Relaxed structures: SrBiNO2

In SrBiNO2, every Bi atom was replaced by As or Ta. Each began in the structure of SrBiNO2, and the atoms and the lattice relaxed within its symmetry.

SrTaNO2 (I4/mcm), unstable to distortion according to a learned potential, relaxed in PBEsol (GPAW):
{"group": "I4/mcm", "cell": {"a": 5.596, "c": 8.204}, "sites": [["N", "4a", 0, 0, 0.25], ["O", "8h", 0.1985, 0.3015, 0], ["Sr", "4b", 0, 0.5, 0.25], ["Ta", "4c", 0, 0, 0]]}

SrTaNO2 (I4/mcm), held on the lattice of SrBiNO2, relaxed in PBEsol (GPAW):
{"group": "I4/mcm", "cell": {"a": 5.911, "c": 8.454}, "sites": [["N", "4a", 0, 0, 0.25], ["O", "8h", 0.2251, 0.2749, 0], ["Sr", "4b", 0, 0.5, 0.25], ["Ta", "4c", 0, 0, 0]]}
